Relaxed structures: SrPtZn

Films of SrPtZn with (10-10) faces were cut to different thicknesses. Each has the bulk's composition, and bare surfaces. Indices refer to the conventional cell of the ordered crystal (P-62m). The in-plane lattice was held at the bulk's, and all atoms relaxed.

SrPtZn (P-62m), relaxed in PBEsol (our DFT code):
{"group": "P-62m", "cell": {"a": 7.229, "c": 4.21}, "sites": [["Pt", "1a", 0, 0, 0], ["Pt", "2d", "1/3", "2/3", 0.5], ["Sr", "3f", 0, 0.4173, 0], ["Zn", "3g", 0, 0.7664, 0.5]]}

SrPtZn (P-62m), relaxed in r2SCAN+SOC (our DFT code):
{"group": "P-62m", "cell": {"a": 7.31, "c": 4.239}, "sites": [["Pt", "1a", 0, 0, 0], ["Pt", "2d", "1/3", "2/3", 0.5], ["Sr", "3f", 0, 0.4174, 0], ["Zn", "3g", 0, 0.7683, 0.5]]}

SrPtZn (P-62m), relaxed in LDA (SIESTA):
{"group": "P-62m", "cell": {"a": 7.108, "c": 4.219}, "sites": [["Pt", "1a", 0, 0, 0], ["Pt", "2d", "1/3", "2/3", 0.5], ["Sr", "3f", 0, 0.4216, 0], ["Zn", "3g", 0, 0.7701, 0.5]]}

The (10-10) surface of SrPtZn (P-62m), 6.3 Å film, relaxed in r2SCAN (our DFT code):
9
Lattice="7.3318 0 0 0 4.2281 0 0 0 18.2268" pbc="T T F"
Sr 5.273 0 6.481
Pt 7.291 2.114 7.17
Zn 2.686 2.114 7.793
Sr 0.605 0 9.113
Pt 3.756 0 9.113
Zn 5.463 2.114 9.113
Zn 2.686 2.114 10.434
Pt 7.291 2.114 11.057
Sr 5.273 0 11.745

The (10-10) surface of SrPtZn (P-62m), 6.3 Å film, relaxed in PBEsol (our DFT code):
9
Lattice="7.2287 0 0 0 4.2101 0 0 0 18.2268" pbc="T T F"
Sr 5.208 0 6.506
Pt 7.204 2.105 7.19
Zn 2.633 2.105 7.79
Sr 0.593 0 9.113
Pt 3.702 0 9.113
Zn 5.373 2.105 9.113
Zn 2.633 2.105 10.437
Pt 7.204 2.105 11.037
Sr 5.208 0 11.721

The (10-10) surface of SrPtZn (P-62m), 6.3 Å film, relaxed in r2SCAN+SOC (our DFT code):
9
Lattice="7.3105 0 0 0 4.239 0 0 0 18.2268" pbc="T T F"
Sr 5.259 0 6.483
Pt 7.278 2.119 7.174
Zn 2.673 2.119 7.796
Sr 0.603 0 9.113
Pt 3.74 0 9.113
Zn 5.443 2.119 9.113
Zn 2.673 2.119 10.431
Pt 7.278 2.119 11.053
Sr 5.259 0 11.744

The (10-10) surface of SrPtZn (P-62m), 6.3 Å film, relaxed in LDA (SIESTA):
9
Lattice="7.107 0 0 0 4.2197 0 0 0 18.2268" pbc="T T F"
Sr 5.097 0 6.544
Pt 7.101 2.11 7.224
Zn 2.617 2.11 7.814
Sr 0.563 0 9.113
Pt 3.645 0 9.113
Zn 5.252 2.11 9.113
Zn 2.617 2.11 10.412
Pt 7.101 2.11 11.003
Sr 5.097 0 11.682

The (10-10) surface of SrPtZn (P-62m), 12.5 Å film, relaxed in r2SCAN (our DFT code):
18
Lattice="7.3318 0 0 0 4.2281 0 0 0 24.4886" pbc="T T F"
Sr 5.295 0 6.315
Pt 7.264 2.114 7.155
Zn 2.592 2.114 7.736
Zn 5.218 2.114 8.76
Pt 3.674 0 8.943
Sr 0.568 0 9.097
Zn 2.838 2.114 10.571
Pt 0.241 2.114 11.381
Sr 5.303 0 11.566
Sr 1.637 0 12.922
Pt 3.907 2.114 13.107
Zn 6.504 2.114 13.917
Sr 4.234 0 15.392
Pt 0.008 0 15.546
Zn 1.552 2.114 15.729
Zn 6.258 2.114 16.753
Pt 3.598 2.114 17.333
Sr 1.629 0 18.173

The (10-10) surface of SrPtZn (P-62m), 12.5 Å film, relaxed in PBEsol (our DFT code):
18
Lattice="7.2287 0 0 0 4.2101 0 0 0 24.4886" pbc="T T F"
Sr 5.219 0 6.481
Pt 7.2 2.105 7.215
Zn 2.621 2.105 7.845
Zn 5.302 2.105 9.03
Sr 0.59 0 9.119
Pt 3.652 0 9.052
Zn 2.769 2.105 10.623
Pt 0.045 2.105 11.259
Sr 5.131 0 11.675
Sr 1.517 0 12.814
Pt 3.66 2.105 13.23
Zn 6.384 2.105 13.865
Pt 0.037 0 15.437
Sr 4.204 0 15.369
Zn 1.687 2.105 15.458
Zn 6.235 2.105 16.643
Pt 3.586 2.105 17.273
Sr 1.605 0 18.007

The (10-10) surface of SrPtZn (P-62m), 12.5 Å film, relaxed in r2SCAN+SOC (our DFT code):
18
Lattice="7.3105 0 0 0 4.239 0 0 0 24.4886" pbc="T T F"
Sr 5.289 0 6.311
Pt 7.247 2.119 7.166
Zn 2.574 2.119 7.748
Zn 5.192 2.119 8.745
Pt 3.662 0 8.936
Sr 0.565 0 9.107
Zn 2.829 2.119 10.579
Pt 0.25 2.119 11.389
Sr 5.29 0 11.558
Sr 1.635 0 12.93
Pt 3.906 2.119 13.1
Zn 6.484 2.119 13.909
Sr 4.22 0 15.381
Pt 0.007 0 15.553
Zn 1.537 2.119 15.744
Zn 6.229 2.119 16.74
Pt 3.591 2.119 17.322
Sr 1.633 0 18.177

The (10-10) surface of SrPtZn (P-62m), 12.5 Å film, relaxed in LDA (SIESTA):
18
Lattice="7.107 0 0 0 4.2197 0 0 0 24.4886" pbc="T T F"
Sr 5.05 0 6.605
Pt 7.062 2.11 7.293
Zn 2.608 2.11 7.962
Sr 0.56 0 9.128
Zn 5.215 2.11 9.138
Pt 3.6 0 9.182
Zn 2.767 2.11 10.649
Pt 0.038 2.11 11.222
Sr 5.081 0 11.762
Sr 1.527 0 12.727
Pt 3.591 2.11 13.266
Zn 6.32 2.11 13.84
Pt 0.047 0 15.307
Sr 4.114 0 15.361
Zn 1.661 2.11 15.35
Zn 6.162 2.11 16.526
Pt 3.509 2.11 17.196
Sr 1.497 0 17.884

The (10-10) surface of SrPtZn (P-62m), 18.8 Å film, relaxed in r2SCAN (our DFT code):
27
Lattice="7.3318 0 0 0 4.2281 0 0 0 30.7504" pbc="T T F"
Sr 5.245 0 6.351
Pt 7.254 2.114 7.096
Zn 2.647 2.114 7.745
Zn 5.314 2.114 8.872
Sr 0.566 0 9.024
Pt 3.684 0 8.981
Zn 2.796 2.114 10.531
Pt 0.105 2.114 11.221
Sr 5.225 0 11.618
Sr 1.576 0 12.762
Pt 3.725 2.114 13.231
Zn 6.504 2.114 13.882
Pt 0.022 0 15.375
Sr 4.313 0 15.375
Zn 1.697 2.114 15.375
Zn 6.504 2.114 16.868
Pt 3.725 2.114 17.519
Sr 1.576 0 17.988
Sr 5.225 0 19.132
Pt 0.105 2.114 19.529
Zn 2.796 2.114 20.219
Sr 0.566 0 21.726
Pt 3.684 0 21.769
Zn 5.314 2.114 21.879
Zn 2.647 2.114 23.005
Pt 7.254 2.114 23.655
Sr 5.245 0 24.4

The (10-10) surface of SrPtZn (P-62m), 18.8 Å film, relaxed in PBEsol (our DFT code):
27
Lattice="7.2287 0 0 0 4.2101 0 0 0 30.7504" pbc="T T F"
Sr 5.211 0 6.501
Pt 7.201 2.105 7.22
Zn 2.626 2.105 7.852
Sr 0.588 0 9.122
Pt 3.654 0 9.078
Zn 5.31 2.105 9.053
Zn 2.764 2.105 10.62
Pt 0.035 2.105 11.242
Sr 5.126 0 11.704
Sr 1.512 0 12.786
Pt 3.62 2.105 13.277
Zn 6.384 2.105 13.904
Sr 4.224 0 15.375
Pt 7.225 0 15.375
Zn 1.687 2.105 15.375
Zn 6.384 2.105 16.846
Pt 3.62 2.105 17.473
Sr 1.512 0 17.965
Sr 5.126 0 19.047
Pt 0.035 2.105 19.508
Zn 2.764 2.105 20.13
Sr 0.588 0 21.629
Pt 3.654 0 21.673
Zn 5.31 2.105 21.697
Zn 2.626 2.105 22.898
Pt 7.201 2.105 23.531
Sr 5.211 0 24.249

The (10-10) surface of SrPtZn (P-62m), 18.8 Å film, relaxed in r2SCAN+SOC (our DFT code):
27
Lattice="7.3105 0 0 0 4.239 0 0 0 30.7504" pbc="T T F"
Sr 5.231 0 6.346
Pt 7.232 2.119 7.118
Zn 2.604 2.119 7.757
Zn 5.261 2.119 8.842
Sr 0.546 0 9.049
Pt 3.66 0 8.979
Zn 2.788 2.119 10.54
Pt 0.129 2.119 11.256
Sr 5.216 0 11.614
Sr 1.59 0 12.774
Pt 3.735 2.119 13.237
Zn 6.496 2.119 13.88
Pt 0.038 0 15.375
Sr 4.316 0 15.375
Zn 1.708 2.119 15.375
Zn 6.496 2.119 16.871
Pt 3.735 2.119 17.514
Sr 1.59 0 17.977
Sr 5.216 0 19.136
Pt 0.129 2.119 19.495
Zn 2.788 2.119 20.21
Sr 0.546 0 21.702
Pt 3.66 0 21.772
Zn 5.261 2.119 21.908
Zn 2.604 2.119 22.993
Pt 7.232 2.119 23.632
Sr 5.231 0 24.404

The (10-10) surface of SrPtZn (P-62m), 18.8 Å film, relaxed in LDA (SIESTA):
27
Lattice="7.107 0 0 0 4.2197 0 0 0 30.7504" pbc="T T F"
Sr 5.047 0 6.667
Pt 7.061 2.11 7.349
Zn 2.603 2.11 8.023
Sr 0.55 0 9.189
Pt 3.595 0 9.243
Zn 5.21 2.11 9.197
Zn 2.754 2.11 10.701
Pt 0.033 2.11 11.282
Sr 5.075 0 11.821
Sr 1.507 0 12.784
Pt 3.558 2.11 13.329
Zn 6.308 2.11 13.957
Pt 0.011 0 15.375
Sr 4.132 0 15.375
Zn 1.644 2.11 15.375
Zn 6.308 2.11 16.793
Pt 3.558 2.11 17.422
Sr 1.507 0 17.967
Sr 5.075 0 18.93
Pt 0.033 2.11 19.468
Zn 2.754 2.11 20.05
Pt 3.595 0 21.508
Sr 0.55 0 21.562
Zn 5.21 2.11 21.553
Zn 2.603 2.11 22.727
Pt 7.061 2.11 23.402
Sr 5.047 0 24.083
